Relaxed structures: Ge3Si5

In Ge3Si5, every Ge atom was replaced by C or Sn. Each began in the structure of Ge3Si5, and the atoms and the lattice relaxed within its symmetry.

Ge3Si5 (P3m1), relaxed in PBEsol (VASP):
{"group": "P3m1", "cell": {"a": 3.883, "c": 12.832}, "sites": [["Ge", "1a", 0, 0, 0.2848], ["Ge", "1a", 0, 0, 0.7808], ["Ge", "1c", "2/3", "1/3", 0.2159], ["Si", "1a", 0, 0, 0.4724], ["Si", "1a", 0, 0, 0.9689], ["Si", "1c", "2/3", "1/3", 0.0283], ["Si", "1c", "2/3", "1/3", 0.5322], ["Si", "1c", "2/3", "1/3", 0.7166]]}

C3Si5 (P3m1), unstable to distortion according to a learned potential, relaxed in PBEsol (VASP):
{"group": "P3m1", "cell": {"a": 2.736, "c": 14.114}, "sites": [["C", "1a", 0, 0, 0.2595], ["C", "1a", 0, 0, 0.7942], ["C", "1c", "2/3", "1/3", 0.2288], ["Si", "1a", 0, 0, 0.4011], ["Si", "1a", 0, 0, 0.9258], ["Si", "1c", "2/3", "1/3", 0.0876], ["Si", "1c", "2/3", "1/3", 0.5658], ["Si", "1c", "2/3", "1/3", 0.7374]]}

Sn3Si5 (P3m1), relaxed in PBEsol (VASP):
{"group": "P3m1", "cell": {"a": 4.076, "c": 13.779}, "sites": [["Si", "1a", 0, 0, 0.4888], ["Si", "1a", 0, 0, 0.9674], ["Si", "1c", "2/3", "1/3", 0.0152], ["Si", "1c", "2/3", "1/3", 0.5374], ["Si", "1c", "2/3", "1/3", 0.7087], ["Sn", "1a", 0, 0, 0.3014], ["Sn", "1a", 0, 0, 0.7783], ["Sn", "1c", "2/3", "1/3", 0.2029]]}

Sn3Si5 (P3m1), held on the lattice of Ge3Si5, relaxed in PBEsol (VASP):
{"group": "P3m1", "cell": {"a": 3.885, "c": 12.823}, "sites": [["Si", "1a", 0, 0, 0.4949], ["Si", "1a", 0, 0, 0.9716], ["Si", "1c", "2/3", "1/3", 0.0082], ["Si", "1c", "2/3", "1/3", 0.5335], ["Si", "1c", "2/3", "1/3", 0.7085], ["Sn", "1a", 0, 0, 0.3051], ["Sn", "1a", 0, 0, 0.7801], ["Sn", "1c", "2/3", "1/3", 0.1982]]}
